Relaxed structures: In5AlN6

In In5AlN6, one N atom in 18 (site 6 of 6) was replaced by C, O or S. All runs used one cell of 36 atoms, in which the atoms and the lattice relaxed.

C substituting for N (site 6 of 6) in In5AlN6 (P3m1), 1 in 18, relaxed in PBEsol (VASP):
{"group": "P31m", "cell": {"a": 5.994, "c": 17.003}, "sites": [["Al", "1a", 0, 0, 0.336], ["Al", "2b", "1/3", "2/3", 0.3355], ["C", "1a", 0, 0, 0.788], ["In", "1a", 0, 0, 0.0052], ["In", "1a", 0, 0, 0.6616], ["In", "2b", "1/3", "2/3", 0.0073], ["In", "2b", "1/3", "2/3", 0.662], ["In", "3c", 0, 0.332, 0.8353], ["In", "3c", 0, 0.3324, 0.1778], ["In", "3c", 0, 0.3341, 0.4896], ["N", "1a", 0, 0, 0.1323], ["N", "1a", 0, 0, 0.4461], ["N", "2b", "1/3", "2/3", 0.1339], ["N", "2b", "1/3", "2/3", 0.4454], ["N", "2b", "1/3", "2/3", 0.7898], ["N", "3c", 0, 0.3328, 0.3063], ["N", "3c", 0, 0.3352, 0.6162], ["N", "3c", 0, 0.3358, 0.9624]]}

O substituting for N (site 6 of 6) in In5AlN6 (P3m1), 1 in 18, relaxed in PBEsol (VASP):
{"group": "P31m", "cell": {"a": 6.005, "c": 16.979}, "sites": [["Al", "1a", 0, 0, 0.664], ["Al", "2b", "1/3", "2/3", 0.6641], ["In", "1a", 0, 0, 0.343], ["In", "1a", 0, 0, 0.9927], ["In", "2b", "1/3", "2/3", 0.3391], ["In", "2b", "1/3", "2/3", 0.9932], ["In", "3c", 0, 0.6587, 0.1643], ["In", "3c", 0, 0.6663, 0.5107], ["In", "3c", 0, 0.6665, 0.8219], ["N", "1a", 0, 0, 0.5534], ["N", "1a", 0, 0, 0.8662], ["N", "2b", "1/3", "2/3", 0.2116], ["N", "2b", "1/3", "2/3", 0.5536], ["N", "2b", "1/3", "2/3", 0.8666], ["N", "3c", 0, 0.666, 0.3824], ["N", "3c", 0, 0.6666, 0.6929], ["N", "3c", 0, 0.668, 0.0387], ["O", "1a", 0, 0, 0.2113]]}

S substituting for N (site 6 of 6) in In5AlN6 (P3m1), 1 in 18, relaxed in PBEsol (VASP):
{"group": "P31m", "cell": {"a": 6.053, "c": 17.155}, "sites": [["Al", "1a", 0, 0, 0.6634], ["Al", "2b", "1/3", "2/3", 0.6658], ["In", "1a", 0, 0, 0.3616], ["In", "1a", 0, 0, 0.9937], ["In", "2b", "1/3", "2/3", 0.3406], ["In", "2b", "1/3", "2/3", 0.9867], ["In", "3c", 0, 0.6217, 0.1573], ["In", "3c", 0, 0.6615, 0.5145], ["In", "3c", 0, 0.6701, 0.8207], ["N", "1a", 0, 0, 0.5531], ["N", "1a", 0, 0, 0.8672], ["N", "2b", "1/3", "2/3", 0.2125], ["N", "2b", "1/3", "2/3", 0.5567], ["N", "2b", "1/3", "2/3", 0.8619], ["N", "3c", 0, 0.6581, 0.387], ["N", "3c", 0, 0.6616, 0.0339], ["N", "3c", 0, 0.6684, 0.6928], ["S", "1a", 0, 0, 0.2138]]}
